Monoclinic Ti4Mo4C5 from first principles

The starting structure is that of Ti8C5 (R-3m), with half of the Ti replaced by Mo in one ordered arrangement.

The geometry is from PBE (420 eV cutoff) under symmetry constraints. Values from the machine-learned potential PET-OMAD-S and r2SCAN follow a separate relaxation.

Computing times, on virtual CPUs of a shared Intel Xeon (Granite Rapids) server
Method | k-points | One run
PBE | 7×7×7 | 3.9 min on 1 CPU
r2SCAN | 7×7×7 | 2.7 min on 2 CPUs
PET-OMAD-S | n/a | under 1 s on 1 CPU
One run is the wall time to compute the 13-atom cell from scratch, at fixed geometry with those k-points, plus any analysis of its bands, orbitals and charges, which differs between methods.

The density of states is a broadened average over interpolated bands, and can be 20% or more from the value at the Fermi level itself. The formation energy's elemental references include diamond-cubic C. The k-mesh alone can make changes of about 3% in the density of states, so its trend here is hardly resolved.

Property | PBE | PET-OMAD-S | r2SCAN
Formation energy (eV/atom) | −0.519 | −0.542 | −0.561
Volume per atom (Å³) | 12.10 | 11.79 | 12.02
Bulk modulus (GPa) | n/a | 216 | n/a
Density of states within 0.4 eV of E_F (states/eV per atom) | 0.53 | n/a | 0.49

It has no band gap in PBE, and the states at the Fermi level are mainly Mo d and Ti d.

At 0 K, PET-OMAD-S finds no imaginary vibration at the zone centre.

{"space_group": "Cm (No. 8)", "abc_angstrom": [10.408, 6.093, 6.05], "angles": [90, 124.89, 90], "sites": [["C", "4b", 0.2508, 0.2501, 0.0007], ["C", "2a", 0.9996, 0, 0.4978], ["C", "2a", 0.5, 0, 0.4945], ["C", "2a", 0.9993, 0, 0.0041], ["Ti", "4b", 0.4957, 0.2583, 0.2521], ["Ti", "2a", 0.7511, 0, 0.2531], ["Ti", "2a", 0.2486, 0, 0.7477], ["Mo", "2a", 0.7514, 0, 0.7679], ["Mo", "2a", 0.2516, 0, 0.2348], ["Mo", "4b", 0.0027, 0.2442, 0.7472]]}